LaOs2Cd2C (P4/mmm)

LaOs2Cd2C was derived from LaRu2Zn2C (P4/mmm) by replacing Ru by Os, then replacing Zn by Cd.

Structure relaxed by r2SCAN in our DFT code. Relaxed separately: the hybrid HSE06 (our DFT code), PBEsol (VASP) and r2SCAN+SOC (our DFT code).

Computing times, on virtual CPUs of a shared AMD EPYC server
Method | k-points | One run
r2SCAN (our DFT code) | 10×10×7 | 56 s on 1 CPU
r2SCAN (VASP) | 10×10×7 | not given
PBEsol (VASP) | 10×10×7 | not given
OFR2 (VASP) | 10×10×7 | not given
r2SCAN+SOC (our DFT code) | 10×10×7 | 58 s on 2 CPUs
HSE06 (our DFT code) | 8×8×6 | 41 s on 6 CPUs
One run is the wall time to compute the 6-atom cell from scratch, at fixed geometry with those k-points, plus any analysis of its bands, orbitals and charges, which differs between methods.

A machine-learned potential finds that this structure, once disturbed, distorts and gains at least 46 meV per atom. The formation energy's elemental references include diamond-cubic C. HSE06 tends to make a metal's bands too wide and its moments too large, so a GGA is often nearer to measurement. The density of states is a broadened average over interpolated bands, and can be 20% or more from the value at the Fermi level itself.

Property | r2SCAN | HSE06 | PBEsol | r2SCAN+SOC
Formation energy (eV/atom) | 0.078 | 0.117 | 0.132 | 0.079
Volume per atom (Å³) | 18.02 | 17.89 | 17.71 | 18.04
Bulk modulus (GPa) | n/a | 158 | n/a | n/a
Density of states at E_F (states/eV per atom) | 0.63 | 0.49 | 0.65 | 0.55
Shear modulus (GPa) | n/a | 84 | n/a | n/a
Debye temperature from elasticity (K) | n/a | 339 | n/a | n/a

It has no band gap in r2SCAN, and the states at the Fermi level are mainly Os d. It has none in HSE06 either.

At 0 K, LDA in our DFT code finds no imaginary vibration at the zone centre, though the machine-learned potential PET-OMAD-S finds it unstable, with imaginary vibration at the zone centre (down to 48i cm⁻¹). In r2SCAN it is unstable against its elements.

data_LaOs2Cd2C
_symmetry_space_group_name_H-M 'P4/mmm'
_symmetry_Int_Tables_number 123
_cell_length_a 4.17
_cell_length_b 4.17
_cell_length_c 6.217
_cell_angle_alpha 90
_cell_angle_beta 90
_cell_angle_gamma 90
loop_
_atom_site_label
_atom_site_fract_x
_atom_site_fract_y
_atom_site_fract_z
C1 0 0 0.5
Cd1 0.5 0.5 0.2155
Os1 0 0.5 0.5
La1 0 0 0